Relaxed structures: C30H16N9

Hydrostatic pressure was applied to C30H16N9. The atoms and the lattice relaxed at each pressure.

C30H16N9 (P-1), spin-polarized, relaxed in r2SCAN+D3(BJ) (our DFT code):
{"group": "P-1", "cell": {"a": 7.698, "b": 12.975, "c": 13.169, "alpha": 76.55, "beta": 73.58, "gamma": 83.49}, "sites": [["C", "2i", 0.0279, 0.687, 0.8868], ["C", "2i", 0.0346, 0.1594, 0.519], ["C", "2i", 0.0489, 0.7517, 0.2393], ["C", "2i", 0.0531, 0.4098, 0.9269], ["C", "2i", 0.0759, 0.0464, 0.1466], ["C", "2i", 0.1004, 0.2595, 0.4829], ["C", "2i", 0.101, 0.3561, 0.0233], ["C", "2i", 0.1337, 0.5809, 0.0725], ["C", "2i", 0.1373, 0.5003, 0.736], ["C", "2i", 0.1385, 0.0768, 0.5647], ["C", "2i", 0.1844, 0.4537, 0.8331], ["C", "2i", 0.214, 0.6786, 0.8866], ["C", "2i", 0.2332, 0.7566, 0.2337], ["C", "2i", 0.2569, 0.0558, 0.1461], ["C", "2i", 0.2623, 0.6236, 0.9825], ["C", "2i", 0.2897, 0.7063, 0.3269], ["C", "2i", 0.2988, 0.0199, 0.2464], ["C", "2i", 0.299, 0.781, 0.6999], ["C", "2i", 0.3051, 0.097, 0.5747], ["C", "2i", 0.307, 0.8479, 0.0408], ["C", "2i", 0.3257, 0.3864, 0.4567], ["C", "2i", 0.3371, 0.1376, 0.9516], ["C", "2i", 0.3466, 0.7246, 0.7939], ["C", "2i", 0.3576, 0.8069, 0.1392], ["C", "2i", 0.364, 0.1988, 0.5395], ["C", "2i", 0.3692, 0.4518, 0.8296], ["C", "2i", 0.3859, 0.1002, 0.0512], ["C", "2i", 0.431, 0.892, 0.9488], ["C", "2i", 0.4601, 0.1834, 0.8603], ["C", "2i", 0.4675, 0.2826, 0.211], ["H", "2i", 0.0122, 0.2735, 0.1856], ["H", "2i", 0.0282, 0.3271, 0.4449], ["H", "2i", 0.0913, 0.9972, 0.592], ["H", "2i", 0.0962, 0.8526, 0.4902], ["H", "2i", 0.1682, 0.8438, 0.0391], ["H", "2i", 0.1742, 0.5395, 0.1442], ["H", "2i", 0.2003, 0.1295, 0.9486], ["H", "2i", 0.2414, 0.3495, 0.0254], ["H", "2i", 0.2431, 0.4356, 0.511], ["H", "2i", 0.3114, 0.4177, 0.3752], ["H", "2i", 0.3886, 0.9225, 0.8753], ["H", "2i", 0.3907, 0.0354, 0.6097], ["H", "2i", 0.4033, 0.6152, 0.9836], ["H", "2i", 0.4184, 0.2122, 0.7864], ["H", "2i", 0.4663, 0.3846, 0.4584], ["H", "2i", 0.491, 0.2206, 0.546], ["N", "2i", 0.0728, 0.9613, 0.8534], ["N", "2i", 0.0958, 0.5372, 0.6567], ["N", "2i", 0.1032, 0.2512, 0.7562], ["N", "2i", 0.2597, 0.827, 0.6223], ["N", "2i", 0.2627, 0.2775, 0.4937], ["N", "2i", 0.3135, 0.2872, 0.2173], ["N", "2i", 0.3309, 0.9892, 0.3296], ["N", "2i", 0.3391, 0.6642, 0.4024], ["N", "2i", 0.4789, 0.5466, 0.174]]}

C30H16N9 (P-1), spin-polarized, relaxed in rVV10 (our DFT code):
{"group": "P-1", "cell": {"a": 7.666, "b": 13.007, "c": 13.181, "alpha": 76.4, "beta": 73.72, "gamma": 83.62}, "sites": [["C", "2i", 0.0323, 0.6867, 0.8886], ["C", "2i", 0.0371, 0.158, 0.5175], ["C", "2i", 0.0473, 0.7514, 0.2417], ["C", "2i", 0.0475, 0.41, 0.9236], ["C", "2i", 0.0681, 0.0472, 0.147], ["C", "2i", 0.097, 0.3568, 0.0205], ["C", "2i", 0.0996, 0.2597, 0.4816], ["C", "2i", 0.1302, 0.498, 0.7306], ["C", "2i", 0.1415, 0.5809, 0.0748], ["C", "2i", 0.1447, 0.0763, 0.5629], ["C", "2i", 0.1792, 0.4533, 0.8283], ["C", "2i", 0.2206, 0.6791, 0.8876], ["C", "2i", 0.2338, 0.7544, 0.2362], ["C", "2i", 0.2508, 0.0575, 0.1463], ["C", "2i", 0.2706, 0.6238, 0.9838], ["C", "2i", 0.2903, 0.7035, 0.33], ["C", "2i", 0.294, 0.0214, 0.247], ["C", "2i", 0.3023, 0.7817, 0.6999], ["C", "2i", 0.3085, 0.8467, 0.0422], ["C", "2i", 0.312, 0.0988, 0.573], ["C", "2i", 0.3232, 0.3907, 0.4552], ["C", "2i", 0.3315, 0.1399, 0.9505], ["C", "2i", 0.3532, 0.7256, 0.7939], ["C", "2i", 0.3597, 0.8048, 0.1411], ["C", "2i", 0.3658, 0.4532, 0.824], ["C", "2i", 0.3679, 0.202, 0.538], ["C", "2i", 0.381, 0.1018, 0.0506], ["C", "2i", 0.4337, 0.8912, 0.9496], ["C", "2i", 0.4558, 0.186, 0.8586], ["C", "2i", 0.4588, 0.2814, 0.2121], ["H", "2i", 0.0097, 0.2742, 0.184], ["H", "2i", 0.0244, 0.3268, 0.4439], ["H", "2i", 0.0944, 0.8558, 0.4918], ["H", "2i", 0.1003, 0.9955, 0.5901], ["H", "2i", 0.168, 0.8436, 0.0405], ["H", "2i", 0.184, 0.5394, 0.1466], ["H", "2i", 0.1932, 0.1321, 0.9472], ["H", "2i", 0.2311, 0.4406, 0.5057], ["H", "2i", 0.239, 0.3505, 0.0222], ["H", "2i", 0.3186, 0.4196, 0.3708], ["H", "2i", 0.3899, 0.9226, 0.876], ["H", "2i", 0.4008, 0.0381, 0.6077], ["H", "2i", 0.4128, 0.2151, 0.7845], ["H", "2i", 0.4133, 0.6153, 0.9845], ["H", "2i", 0.4611, 0.3914, 0.4631], ["H", "2i", 0.4952, 0.2255, 0.5446], ["N", "2i", 0.0822, 0.9618, 0.8526], ["N", "2i", 0.0872, 0.5328, 0.6505], ["N", "2i", 0.107, 0.2497, 0.7539], ["N", "2i", 0.2592, 0.8271, 0.6223], ["N", "2i", 0.2628, 0.2801, 0.4924], ["N", "2i", 0.3026, 0.2861, 0.2193], ["N", "2i", 0.3272, 0.9903, 0.3306], ["N", "2i", 0.3398, 0.6609, 0.4064], ["N", "2i", 0.4803, 0.5431, 0.1807]]}

C30H16N9 (P-1), spin-polarized, relaxed in BEEF-vdW (VASP):
{"group": "P-1", "cell": {"a": 7.859, "b": 13.704, "c": 13.867, "alpha": 73.81, "beta": 84.41, "gamma": 73.83}, "sites": [["C", "2i", 0.0346, 0.8918, 0.6849], ["C", "2i", 0.0403, 0.9245, 0.4122], ["C", "2i", 0.0475, 0.5117, 0.1621], ["C", "2i", 0.0608, 0.239, 0.75], ["C", "2i", 0.0759, 0.1453, 0.0455], ["C", "2i", 0.0898, 0.0186, 0.3595], ["C", "2i", 0.1048, 0.4802, 0.2599], ["C", "2i", 0.1211, 0.7354, 0.5007], ["C", "2i", 0.1443, 0.0721, 0.5807], ["C", "2i", 0.1535, 0.5549, 0.0845], ["C", "2i", 0.1683, 0.8307, 0.4559], ["C", "2i", 0.2186, 0.8889, 0.6791], ["C", "2i", 0.2429, 0.2327, 0.7538], ["C", "2i", 0.2548, 0.1429, 0.0554], ["C", "2i", 0.2686, 0.9823, 0.6244], ["C", "2i", 0.2957, 0.3248, 0.7032], ["C", "2i", 0.2969, 0.2409, 0.0184], ["C", "2i", 0.2974, 0.7053, 0.7836], ["C", "2i", 0.3145, 0.5663, 0.1073], ["C", "2i", 0.3155, 0.0435, 0.8474], ["C", "2i", 0.3162, 0.4594, 0.3871], ["C", "2i", 0.3325, 0.952, 0.1405], ["C", "2i", 0.3468, 0.7966, 0.7268], ["C", "2i", 0.3507, 0.8251, 0.4556], ["C", "2i", 0.3657, 0.5349, 0.2064], ["C", "2i", 0.3661, 0.1394, 0.8042], ["C", "2i", 0.3816, 0.049, 0.1005], ["C", "2i", 0.437, 0.9527, 0.8926], ["C", "2i", 0.4532, 0.8619, 0.1872], ["C", "2i", 0.4698, 0.2104, 0.279], ["H", "2i", 0.0075, 0.178, 0.2759], ["H", "2i", 0.0303, 0.4453, 0.3233], ["H", "2i", 0.0785, 0.4985, 0.8519], ["H", "2i", 0.1123, 0.5794, 0.0074], ["H", "2i", 0.1789, 0.0424, 0.8441], ["H", "2i", 0.1866, 0.1415, 0.5402], ["H", "2i", 0.1974, 0.9499, 0.134], ["H", "2i", 0.228, 0.019, 0.3541], ["H", "2i", 0.2285, 0.5127, 0.4272], ["H", "2i", 0.3054, 0.3794, 0.4206], ["H", "2i", 0.3942, 0.8816, 0.9242], ["H", "2i", 0.4011, 0.5994, 0.0498], ["H", "2i", 0.4072, 0.982, 0.6174], ["H", "2i", 0.4108, 0.7905, 0.2176], ["H", "2i", 0.4517, 0.4635, 0.3894], ["H", "2i", 0.488, 0.5423, 0.2291], ["N", "2i", 0.0717, 0.8526, 0.9632], ["N", "2i", 0.0808, 0.6568, 0.536], ["N", "2i", 0.0902, 0.7549, 0.2523], ["N", "2i", 0.2562, 0.6298, 0.8305], ["N", "2i", 0.2618, 0.4922, 0.2806], ["N", "2i", 0.3176, 0.2173, 0.2833], ["N", "2i", 0.3287, 0.3226, 0.9869], ["N", "2i", 0.3405, 0.4005, 0.6607], ["N", "2i", 0.4986, 0.1801, 0.5421]]}

C30H16N9 (P-1), spin-polarized, relaxed in HSE06+D3(BJ) (our DFT code):
{"group": "P-1", "cell": {"a": 7.683, "b": 13.231, "c": 13.289, "alpha": 100.04, "beta": 106.63, "gamma": 97.18}, "sites": [["C", "2i", 0.0109, 0.7856, 0.2975], ["C", "2i", 0.0143, 0.4122, 0.0724], ["C", "2i", 0.0223, 0.5433, 0.8346], ["C", "2i", 0.0924, 0.2086, 0.464], ["C", "2i", 0.0927, 0.3202, 0.8863], ["C", "2i", 0.0929, 0.6861, 0.1122], ["C", "2i", 0.1129, 0.1073, 0.4329], ["C", "2i", 0.1219, 0.5027, 0.262], ["C", "2i", 0.1306, 0.6414, 0.0229], ["C", "2i", 0.1315, 0.272, 0.7949], ["C", "2i", 0.2002, 0.4193, 0.0705], ["C", "2i", 0.2037, 0.5448, 0.8301], ["C", "2i", 0.217, 0.3933, 0.5405], ["C", "2i", 0.2239, 0.9562, 0.1464], ["C", "2i", 0.2375, 0.3753, 0.981], ["C", "2i", 0.2843, 0.2486, 0.2361], ["C", "2i", 0.2885, 0.0858, 0.4457], ["C", "2i", 0.2923, 0.8638, 0.9538], ["C", "2i", 0.3129, 0.2778, 0.7896], ["C", "2i", 0.324, 0.8171, 0.8634], ["C", "2i", 0.3451, 0.1499, 0.0396], ["C", "2i", 0.3769, 0.1048, 0.9484], ["C", "2i", 0.3875, 0.7076, 0.6768], ["C", "2i", 0.4051, 0.9476, 0.146], ["C", "2i", 0.4123, 0.2664, 0.5209], ["C", "2i", 0.4399, 0.1667, 0.4897], ["C", "2i", 0.44, 0.9029, 0.0524], ["C", "2i", 0.4542, 0.016, 0.754], ["C", "2i", 0.4632, 0.2427, 0.2304], ["C", "2i", 0.4933, 0.1921, 0.1369], ["H", "2i", 0.0095, 0.9529, 0.601], ["H", "2i", 0.0406, 0.769, 0.5445], ["H", "2i", 0.0721, 0.3935, 0.5317], ["H", "2i", 0.1525, 0.871, 0.9514], ["H", "2i", 0.2047, 0.154, 0.0382], ["H", "2i", 0.2063, 0.7257, 0.1834], ["H", "2i", 0.2083, 0.7871, 0.7906], ["H", "2i", 0.2593, 0.4403, 0.489], ["H", "2i", 0.2611, 0.0735, 0.8759], ["H", "2i", 0.2728, 0.647, 0.0241], ["H", "2i", 0.3021, 0.4249, 0.6237], ["H", "2i", 0.3059, 0.0063, 0.4218], ["H", "2i", 0.3134, 0.4601, 0.1413], ["H", "2i", 0.3796, 0.382, 0.9815], ["H", "2i", 0.4204, 0.8464, 0.4985], ["H", "2i", 0.4756, 0.6672, 0.4427], ["N", "2i", 0.0756, 0.9632, 0.1463], ["N", "2i", 0.1276, 0.8325, 0.3733], ["N", "2i", 0.1377, 0.2526, 0.241], ["N", "2i", 0.2406, 0.2856, 0.5076], ["N", "2i", 0.2409, 0.539, 0.3408], ["N", "2i", 0.2639, 0.6663, 0.6018], ["N", "2i", 0.3414, 0.9854, 0.6714], ["N", "2i", 0.3513, 0.5435, 0.8257], ["N", "2i", 0.4605, 0.2817, 0.7836]]}

C30H16N9 (P-1), at 1 GPa, spin-polarized, relaxed in r2SCAN+D3(BJ) (our DFT code):
{"group": "P-1", "cell": {"a": 7.555, "b": 12.488, "c": 12.965, "alpha": 77.14, "beta": 73.29, "gamma": 83.33}, "sites": [["C", "2i", 0.03, 0.1504, 0.5231], ["C", "2i", 0.0331, 0.6881, 0.8894], ["C", "2i", 0.0417, 0.7507, 0.2457], ["C", "2i", 0.0506, 0.4104, 0.9222], ["C", "2i", 0.067, 0.0453, 0.1478], ["C", "2i", 0.0993, 0.3548, 0.0193], ["C", "2i", 0.1, 0.2529, 0.4828], ["C", "2i", 0.133, 0.0659, 0.5723], ["C", "2i", 0.1345, 0.5011, 0.729], ["C", "2i", 0.1399, 0.5778, 0.0767], ["C", "2i", 0.1843, 0.4546, 0.8267], ["C", "2i", 0.2228, 0.6773, 0.8886], ["C", "2i", 0.2291, 0.7551, 0.2402], ["C", "2i", 0.2504, 0.058, 0.1467], ["C", "2i", 0.2719, 0.6204, 0.9853], ["C", "2i", 0.2875, 0.7034, 0.3339], ["C", "2i", 0.294, 0.025, 0.2481], ["C", "2i", 0.3032, 0.0865, 0.5817], ["C", "2i", 0.3052, 0.8451, 0.044], ["C", "2i", 0.3078, 0.7751, 0.6981], ["C", "2i", 0.3306, 0.3839, 0.4544], ["C", "2i", 0.3332, 0.1366, 0.9484], ["C", "2i", 0.3559, 0.8061, 0.1439], ["C", "2i", 0.3585, 0.7219, 0.7937], ["C", "2i", 0.3657, 0.1911, 0.543], ["C", "2i", 0.3726, 0.4527, 0.822], ["C", "2i", 0.3817, 0.1021, 0.0497], ["C", "2i", 0.4324, 0.8886, 0.9502], ["C", "2i", 0.4519, 0.2861, 0.2125], ["C", "2i", 0.4593, 0.1822, 0.8554], ["H", "2i", 0.0069, 0.2715, 0.184], ["H", "2i", 0.0285, 0.3222, 0.4423], ["H", "2i", 0.0822, 0.9844, 0.6029], ["H", "2i", 0.1039, 0.8618, 0.4853], ["H", "2i", 0.1639, 0.8402, 0.0424], ["H", "2i", 0.1804, 0.5343, 0.149], ["H", "2i", 0.1947, 0.1264, 0.9452], ["H", "2i", 0.2426, 0.3467, 0.0208], ["H", "2i", 0.255, 0.4346, 0.513], ["H", "2i", 0.3038, 0.4173, 0.3752], ["H", "2i", 0.3884, 0.0235, 0.6193], ["H", "2i", 0.3903, 0.9179, 0.8754], ["H", "2i", 0.4159, 0.6101, 0.9858], ["H", "2i", 0.4181, 0.209, 0.78], ["H", "2i", 0.4772, 0.3809, 0.4486], ["H", "2i", 0.4948, 0.2139, 0.5495], ["N", "2i", 0.0838, 0.9654, 0.8515], ["N", "2i", 0.0888, 0.5365, 0.6496], ["N", "2i", 0.113, 0.2511, 0.7508], ["N", "2i", 0.2624, 0.8166, 0.6198], ["N", "2i", 0.2653, 0.2716, 0.4935], ["N", "2i", 0.2946, 0.2915, 0.2199], ["N", "2i", 0.329, 0.9966, 0.3318], ["N", "2i", 0.34, 0.6595, 0.4091], ["N", "2i", 0.4725, 0.5442, 0.1827]]}

C30H16N9 (P-1), at 1 GPa, spin-polarized, relaxed in rVV10 (our DFT code) (doubtful):
{"group": "P-1", "cell": {"a": 7.54, "b": 12.443, "c": 12.95, "alpha": 77.12, "beta": 74.73, "gamma": 85.27}, "sites": [["C", "2i", 0.0263, 0.4129, 0.9149], ["C", "2i", 0.0265, 0.1455, 0.5248], ["C", "2i", 0.0303, 0.7537, 0.2477], ["C", "2i", 0.0519, 0.6858, 0.8952], ["C", "2i", 0.069, 0.0489, 0.1465], ["C", "2i", 0.0785, 0.357, 0.012], ["C", "2i", 0.0985, 0.2498, 0.4838], ["C", "2i", 0.1053, 0.4964, 0.7185], ["C", "2i", 0.1304, 0.061, 0.5736], ["C", "2i", 0.1586, 0.4538, 0.817], ["C", "2i", 0.1654, 0.5739, 0.082], ["C", "2i", 0.2199, 0.7537, 0.242], ["C", "2i", 0.2432, 0.6745, 0.8925], ["C", "2i", 0.2543, 0.0619, 0.1455], ["C", "2i", 0.2769, 0.7017, 0.3373], ["C", "2i", 0.2956, 0.6168, 0.9891], ["C", "2i", 0.297, 0.8447, 0.0448], ["C", "2i", 0.2995, 0.0288, 0.2477], ["C", "2i", 0.3039, 0.0833, 0.5812], ["C", "2i", 0.32, 0.7716, 0.7008], ["C", "2i", 0.3341, 0.385, 0.454], ["C", "2i", 0.3371, 0.1404, 0.946], ["C", "2i", 0.3484, 0.8036, 0.1455], ["C", "2i", 0.3487, 0.4517, 0.8107], ["C", "2i", 0.3688, 0.1895, 0.5419], ["C", "2i", 0.3764, 0.7193, 0.7959], ["C", "2i", 0.3867, 0.1043, 0.0482], ["C", "2i", 0.4251, 0.8888, 0.9512], ["C", "2i", 0.4328, 0.2892, 0.2117], ["C", "2i", 0.4644, 0.1861, 0.8532], ["H", "2i", 0.0086, 0.7267, 0.8221], ["H", "2i", 0.0263, 0.3196, 0.4442], ["H", "2i", 0.0778, 0.9782, 0.6055], ["H", "2i", 0.1099, 0.8677, 0.4825], ["H", "2i", 0.1542, 0.8416, 0.0425], ["H", "2i", 0.1968, 0.1313, 0.9419], ["H", "2i", 0.2088, 0.5297, 0.1541], ["H", "2i", 0.2234, 0.3479, 0.0121], ["H", "2i", 0.2441, 0.4383, 0.5036], ["H", "2i", 0.3281, 0.4138, 0.3687], ["H", "2i", 0.3816, 0.9201, 0.8761], ["H", "2i", 0.3902, 0.0202, 0.618], ["H", "2i", 0.4219, 0.214, 0.7773], ["H", "2i", 0.4408, 0.6058, 0.9883], ["H", "2i", 0.4745, 0.3857, 0.4623], ["H", "2i", 0.4993, 0.7867, 0.4526], ["N", "2i", 0.057, 0.5264, 0.638], ["N", "2i", 0.0838, 0.9635, 0.8519], ["N", "2i", 0.1266, 0.2446, 0.7484], ["N", "2i", 0.2669, 0.2705, 0.4935], ["N", "2i", 0.2671, 0.8118, 0.6235], ["N", "2i", 0.2743, 0.2952, 0.2196], ["N", "2i", 0.3273, 0.6585, 0.4148], ["N", "2i", 0.3352, 0.0006, 0.3324], ["N", "2i", 0.4943, 0.5452, 0.1953]]}

C30H16N9 (P-1), at 1 GPa, spin-polarized, relaxed in BEEF-vdW (VASP):
{"group": "P-1", "cell": {"a": 7.686, "b": 13.193, "c": 13.439, "alpha": 75.26, "beta": 73.53, "gamma": 84.38}, "sites": [["C", "2i", 0.0383, 0.4133, 0.9209], ["C", "2i", 0.0394, 0.6852, 0.8938], ["C", "2i", 0.0399, 0.1549, 0.5163], ["C", "2i", 0.0506, 0.7493, 0.2446], ["C", "2i", 0.0686, 0.044, 0.147], ["C", "2i", 0.0888, 0.3587, 0.0153], ["C", "2i", 0.1038, 0.2557, 0.4807], ["C", "2i", 0.1204, 0.5016, 0.7298], ["C", "2i", 0.1441, 0.0744, 0.5627], ["C", "2i", 0.1506, 0.5769, 0.0752], ["C", "2i", 0.1692, 0.4569, 0.8258], ["C", "2i", 0.2277, 0.6767, 0.8903], ["C", "2i", 0.2364, 0.7534, 0.238], ["C", "2i", 0.2508, 0.0567, 0.1438], ["C", "2i", 0.2786, 0.6203, 0.9842], ["C", "2i", 0.2915, 0.7019, 0.3304], ["C", "2i", 0.2949, 0.0234, 0.2426], ["C", "2i", 0.3072, 0.778, 0.7039], ["C", "2i", 0.31, 0.097, 0.5733], ["C", "2i", 0.3106, 0.8452, 0.0462], ["C", "2i", 0.3249, 0.3866, 0.4571], ["C", "2i", 0.3306, 0.1377, 0.9495], ["C", "2i", 0.3559, 0.4555, 0.8194], ["C", "2i", 0.3593, 0.7232, 0.7962], ["C", "2i", 0.3618, 0.8046, 0.1434], ["C", "2i", 0.3673, 0.1993, 0.5383], ["C", "2i", 0.38, 0.1012, 0.0479], ["C", "2i", 0.4353, 0.8898, 0.9538], ["C", "2i", 0.4531, 0.2838, 0.2117], ["C", "2i", 0.4544, 0.1841, 0.8578], ["H", "2i", 0.0026, 0.2745, 0.1767], ["H", "2i", 0.0308, 0.3215, 0.4432], ["H", "2i", 0.0899, 0.8588, 0.4932], ["H", "2i", 0.0977, 0.9949, 0.5904], ["H", "2i", 0.1713, 0.8403, 0.0454], ["H", "2i", 0.1929, 0.5346, 0.145], ["H", "2i", 0.1934, 0.1285, 0.9474], ["H", "2i", 0.2303, 0.3515, 0.015], ["H", "2i", 0.248, 0.4293, 0.5158], ["H", "2i", 0.2983, 0.4218, 0.3803], ["H", "2i", 0.3925, 0.9194, 0.8815], ["H", "2i", 0.3954, 0.0372, 0.6087], ["H", "2i", 0.4122, 0.212, 0.7851], ["H", "2i", 0.4205, 0.6114, 0.9831], ["H", "2i", 0.4686, 0.3873, 0.4513], ["H", "2i", 0.4929, 0.2225, 0.5454], ["N", "2i", 0.0773, 0.5355, 0.6508], ["N", "2i", 0.0819, 0.9673, 0.8501], ["N", "2i", 0.1036, 0.2526, 0.75], ["N", "2i", 0.261, 0.8219, 0.628], ["N", "2i", 0.2652, 0.2764, 0.4922], ["N", "2i", 0.2973, 0.2891, 0.2194], ["N", "2i", 0.3296, 0.9951, 0.3248], ["N", "2i", 0.339, 0.6581, 0.4059], ["N", "2i", 0.49, 0.5423, 0.1863]]}

C30H16N9 (P-1), at 1 GPa, spin-polarized, relaxed in HSE06+D3(BJ) (our DFT code):
{"group": "P-1", "cell": {"a": 7.537, "b": 12.693, "c": 12.962, "alpha": 99.13, "beta": 106.13, "gamma": 97.08}, "sites": [["C", "2i", 0.0053, 0.7844, 0.3018], ["C", "2i", 0.0112, 0.411, 0.0737], ["C", "2i", 0.0283, 0.5434, 0.8322], ["C", "2i", 0.0893, 0.2038, 0.4609], ["C", "2i", 0.0917, 0.6885, 0.1135], ["C", "2i", 0.0976, 0.3194, 0.8854], ["C", "2i", 0.114, 0.0999, 0.427], ["C", "2i", 0.117, 0.5036, 0.2655], ["C", "2i", 0.1336, 0.6438, 0.0231], ["C", "2i", 0.1391, 0.2721, 0.792], ["C", "2i", 0.2008, 0.4196, 0.0722], ["C", "2i", 0.21, 0.3942, 0.5437], ["C", "2i", 0.2128, 0.544, 0.8278], ["C", "2i", 0.2172, 0.9593, 0.1506], ["C", "2i", 0.2423, 0.3755, 0.9816], ["C", "2i", 0.2821, 0.2512, 0.2414], ["C", "2i", 0.2865, 0.8649, 0.9533], ["C", "2i", 0.2938, 0.0795, 0.4395], ["C", "2i", 0.3198, 0.8178, 0.861], ["C", "2i", 0.3231, 0.2787, 0.7853], ["C", "2i", 0.3452, 0.1526, 0.0408], ["C", "2i", 0.3788, 0.1074, 0.9477], ["C", "2i", 0.3846, 0.7036, 0.6721], ["C", "2i", 0.4002, 0.9474, 0.1493], ["C", "2i", 0.4131, 0.2656, 0.5205], ["C", "2i", 0.4355, 0.902, 0.0535], ["C", "2i", 0.4448, 0.1637, 0.4859], ["C", "2i", 0.4565, 0.0177, 0.7497], ["C", "2i", 0.4639, 0.2452, 0.235], ["C", "2i", 0.4949, 0.1934, 0.1396], ["H", "2i", 0.0082, 0.9628, 0.6088], ["H", "2i", 0.0469, 0.7741, 0.5475], ["H", "2i", 0.0646, 0.3924, 0.5416], ["H", "2i", 0.1449, 0.8744, 0.951], ["H", "2i", 0.2027, 0.1576, 0.0401], ["H", "2i", 0.2033, 0.7891, 0.7868], ["H", "2i", 0.2047, 0.7284, 0.1863], ["H", "2i", 0.2421, 0.4448, 0.4886], ["H", "2i", 0.2621, 0.0766, 0.874], ["H", "2i", 0.2786, 0.65, 0.0247], ["H", "2i", 0.3037, 0.4263, 0.6263], ["H", "2i", 0.3135, 0.4618, 0.1442], ["H", "2i", 0.3148, 0.9982, 0.4134], ["H", "2i", 0.387, 0.3835, 0.9822], ["H", "2i", 0.4125, 0.8485, 0.503], ["H", "2i", 0.4752, 0.6655, 0.4407], ["N", "2i", 0.0675, 0.9695, 0.1512], ["N", "2i", 0.1253, 0.8296, 0.3786], ["N", "2i", 0.1321, 0.2548, 0.2459], ["N", "2i", 0.2374, 0.2838, 0.5076], ["N", "2i", 0.2381, 0.5405, 0.3447], ["N", "2i", 0.2582, 0.6606, 0.5977], ["N", "2i", 0.3407, 0.988, 0.6667], ["N", "2i", 0.3628, 0.5408, 0.8234], ["N", "2i", 0.4726, 0.2831, 0.7776]]}

C30H16N9 (P-1), at 2 GPa, spin-polarized, relaxed in r2SCAN+D3(BJ) (our DFT code):
{"group": "P-1", "cell": {"a": 7.453, "b": 12.044, "c": 12.906, "alpha": 76.07, "beta": 74.07, "gamma": 83.2}, "sites": [["C", "2i", 0.0185, 0.4164, 0.9044], ["C", "2i", 0.0236, 0.7584, 0.252], ["C", "2i", 0.0289, 0.1357, 0.5286], ["C", "2i", 0.0532, 0.68, 0.9036], ["C", "2i", 0.0681, 0.0515, 0.1441], ["C", "2i", 0.0754, 0.3626, 0.0016], ["C", "2i", 0.0909, 0.4948, 0.7064], ["C", "2i", 0.1058, 0.2403, 0.484], ["C", "2i", 0.1295, 0.0465, 0.5813], ["C", "2i", 0.1488, 0.4573, 0.8046], ["C", "2i", 0.1754, 0.5723, 0.0915], ["C", "2i", 0.2142, 0.7563, 0.2467], ["C", "2i", 0.2465, 0.6704, 0.8997], ["C", "2i", 0.2537, 0.0644, 0.143], ["C", "2i", 0.2718, 0.7029, 0.3428], ["C", "2i", 0.294, 0.8449, 0.0475], ["C", "2i", 0.2974, 0.032, 0.2458], ["C", "2i", 0.3037, 0.6147, 0.9966], ["C", "2i", 0.3055, 0.0644, 0.5879], ["C", "2i", 0.3154, 0.7569, 0.7045], ["C", "2i", 0.3394, 0.1406, 0.942], ["C", "2i", 0.3401, 0.4551, 0.7974], ["C", "2i", 0.3428, 0.3734, 0.4538], ["C", "2i", 0.344, 0.8053, 0.1493], ["C", "2i", 0.3752, 0.1714, 0.5447], ["C", "2i", 0.3776, 0.7134, 0.8004], ["C", "2i", 0.3873, 0.1064, 0.0452], ["C", "2i", 0.4245, 0.887, 0.9533], ["C", "2i", 0.4297, 0.2935, 0.2088], ["C", "2i", 0.4689, 0.1847, 0.8486], ["H", "2i", 0.0074, 0.7194, 0.83], ["H", "2i", 0.0352, 0.314, 0.4425], ["H", "2i", 0.0722, 0.9636, 0.617], ["H", "2i", 0.1093, 0.8737, 0.478], ["H", "2i", 0.1509, 0.8419, 0.0446], ["H", "2i", 0.1992, 0.1312, 0.9377], ["H", "2i", 0.2212, 0.5297, 0.1643], ["H", "2i", 0.222, 0.3551, 0.0003], ["H", "2i", 0.253, 0.4284, 0.5047], ["H", "2i", 0.3325, 0.4056, 0.3695], ["H", "2i", 0.3833, 0.9169, 0.8769], ["H", "2i", 0.3893, 0.9977, 0.6279], ["H", "2i", 0.429, 0.2112, 0.7716], ["H", "2i", 0.4508, 0.6055, 0.9946], ["H", "2i", 0.4853, 0.3711, 0.4599], ["H", "2i", 0.4913, 0.8077, 0.45], ["N", "2i", 0.0359, 0.5182, 0.6278], ["N", "2i", 0.0849, 0.9606, 0.8537], ["N", "2i", 0.1339, 0.2383, 0.7447], ["N", "2i", 0.2544, 0.7875, 0.6282], ["N", "2i", 0.2701, 0.299, 0.2171], ["N", "2i", 0.2753, 0.2569, 0.4937], ["N", "2i", 0.3231, 0.6581, 0.4204], ["N", "2i", 0.3311, 0.0043, 0.3311], ["N", "2i", 0.4969, 0.4571, 0.7934]]}
